Relaxed structures: KTl2InBr4

Biaxial strain was applied to KTl2InBr4 in the (100) plane. Positive strain is tensile. Indices refer to the conventional cell of the ordered crystal (P2/m). On the hexagonal axes of the simpler crystal in which K and In aren't told apart, (100) is of the type {0001}. The atoms and the rest of the lattice relaxed, so that the only stress is the imposed one.

KTl2InBr4 (P2/m), -0.8% biaxial strain in the (100) plane, relaxed in r2SCAN:
{"group": "P2/m", "cell": {"a": 8.094, "b": 4.659, "c": 8.222, "beta": 109.0}, "sites": [["Br", "2m", 0.249, 0, 0.7541], ["Br", "2n", 0.2463, 0.5, 0.2446], ["In", "1e", 0.5, 0.5, 0], ["K", "1a", 0, 0, 0], ["Tl", "1f", 0, 0.5, 0.5], ["Tl", "1g", 0.5, 0, 0.5]]}

KTl2InBr4 (P2/m), -0.8% biaxial strain in the (100) plane, relaxed in PBEsol:
{"group": "P2/m", "cell": {"a": 7.957, "b": 4.586, "c": 8.08, "beta": 109.05}, "sites": [["Br", "2m", 0.2503, 0, 0.7537], ["Br", "2n", 0.2484, 0.5, 0.2461], ["In", "1e", 0.5, 0.5, 0], ["K", "1a", 0, 0, 0], ["Tl", "1f", 0, 0.5, 0.5], ["Tl", "1g", 0.5, 0, 0.5]]}

KTl2InBr4 (P2/m), -1.6% biaxial strain in the (100) plane, relaxed in r2SCAN:
{"group": "P2/m", "cell": {"a": 8.028, "b": 4.622, "c": 8.298, "beta": 108.67}, "sites": [["Br", "2m", 0.249, 0, 0.754], ["Br", "2n", 0.2463, 0.5, 0.2446], ["In", "1e", 0.5, 0.5, 0], ["K", "1a", 0, 0, 0], ["Tl", "1f", 0, 0.5, 0.5], ["Tl", "1g", 0.5, 0, 0.5]]}

KTl2InBr4 (P2/m), -1.6% biaxial strain in the (100) plane, relaxed in PBEsol:
{"group": "P2/m", "cell": {"a": 7.892, "b": 4.549, "c": 8.154, "beta": 108.71}, "sites": [["Br", "2m", 0.2503, 0, 0.7537], ["Br", "2n", 0.2483, 0.5, 0.2461], ["In", "1e", 0.5, 0.5, 0], ["K", "1a", 0, 0, 0], ["Tl", "1f", 0, 0.5, 0.5], ["Tl", "1g", 0.5, 0, 0.5]]}

KTl2InBr4 (P2/m), -2.4% biaxial strain in the (100) plane, relaxed in r2SCAN:
{"group": "P2/m", "cell": {"a": 7.963, "b": 4.584, "c": 8.372, "beta": 108.34}, "sites": [["Br", "2m", 0.2489, 0, 0.754], ["Br", "2n", 0.2463, 0.5, 0.2445], ["In", "1e", 0.5, 0.5, 0], ["K", "1a", 0, 0, 0], ["Tl", "1f", 0, 0.5, 0.5], ["Tl", "1g", 0.5, 0, 0.5]]}

KTl2InBr4 (P2/m), -2.4% biaxial strain in the (100) plane, relaxed in PBEsol:
{"group": "P2/m", "cell": {"a": 7.828, "b": 4.512, "c": 8.227, "beta": 108.39}, "sites": [["Br", "2m", 0.2502, 0, 0.7536], ["Br", "2n", 0.2482, 0.5, 0.2461], ["In", "1e", 0.5, 0.5, 0], ["K", "1a", 0, 0, 0], ["Tl", "1f", 0, 0.5, 0.5], ["Tl", "1g", 0.5, 0, 0.5]]}

KTl2InBr4 (P2/m), -2.4% biaxial strain in the (100) plane, other dimensions held, relaxed in r2SCAN:
{"group": "P2/m", "cell": {"a": 7.963, "b": 4.584, "c": 8.125, "beta": 108.92}, "sites": [["Br", "2m", 0.2489, 0, 0.7547], ["Br", "2n", 0.2457, 0.5, 0.2437], ["In", "1e", 0.5, 0.5, 0], ["K", "1a", 0, 0, 0], ["Tl", "1f", 0, 0.5, 0.5], ["Tl", "1g", 0.5, 0, 0.5]]}

KTl2InBr4 (P2/m), -2.4% biaxial strain in the (100) plane, other dimensions held, relaxed in PBEsol:
{"group": "P2/m", "cell": {"a": 7.828, "b": 4.512, "c": 7.984, "beta": 108.96}, "sites": [["Br", "2m", 0.25, 0, 0.7543], ["Br", "2n", 0.2475, 0.5, 0.2451], ["In", "1e", 0.5, 0.5, 0], ["K", "1a", 0, 0, 0], ["Tl", "1f", 0, 0.5, 0.5], ["Tl", "1g", 0.5, 0, 0.5]]}
